Crystal record: SnGeAs2 (Cm)

SnGeAs2 was built from GeAs (C2/m) by replacing 50% of the Ge by Sn in an ordered pattern.

Our DFT code relaxed the cell in r2SCAN+D3(BJ), with our DFT code's soft PAW datasets, plane waves to 500 eV, Gaussian smearing of 0.02 eV. That geometry also served for the hybrid HSE06+D3(BJ) (VASP). A copy was also relaxed with rVV10 (our DFT code).

Computing times, on virtual CPUs of a shared AMD EPYC server
Method | k-points | One run
r2SCAN+D3(BJ) (our DFT code) | 7×7×3 | 3.5 min on 1 CPU
rVV10 (our DFT code) | 7×7×3 | 2 min on 1 CPU
r2SCAN+rVV10 (VASP) | 7×7×3 | not given
MS1 (VASP) | 7×7×3 | not given
HISS (our DFT code) | 4×4×2 | 2.7 min on 2 CPUs
HSE06+D3(BJ) (VASP) | 4×4×2 | not given
One run is the wall time to compute the 12-atom cell from scratch, at fixed geometry with those k-points, plus any analysis of its bands, orbitals and charges, which differs between methods.

Property | r2SCAN+D3(BJ) | HSE06+D3(BJ) | rVV10
Band gap (eV) | 0.46 | 0.71 | 0.00
Formation energy (eV/atom) | −0.051 | n/a | −0.030
Volume per atom (Å³) | 25.55 | n/a | 26.86
Bulk modulus (GPa) | n/a | n/a | 35

In r2SCAN+D3(BJ) the valence edge is mainly As p and Sn p.

At 0 K, r2SCAN+D3(BJ) finds no imaginary vibration at the zone centre. Its r2SCAN+D3(BJ) energy of mixing from GeAs and SnAs in the C2/m structure is +17 meV/atom.

{"space_group": "Cm (No. 8)", "abc_angstrom": [16.074, 3.923, 9.883], "angles": [90, 100.27, 90], "sites": [["Sn", "2a", 0.933, 0, 0.9118], ["Ge", "2a", 0.0736, 0, 0.0988], ["Ge", "2a", 0.7477, 0, 0.2792], ["Ge", "2a", 0.2519, 0, 0.7202], ["Sn", "2a", 0.6275, 0, 0.4299], ["Sn", "2a", 0.3724, 0, 0.5684], ["As", "2a", 0.9744, 0, 0.6633], ["As", "2a", 0.0282, 0, 0.3255], ["As", "2a", 0.6551, 0, 0.7007], ["As", "2a", 0.3439, 0, 0.2966], ["As", "2a", 0.6599, 0, 0.05], ["As", "2a", 0.3324, 0, 0.9556]]}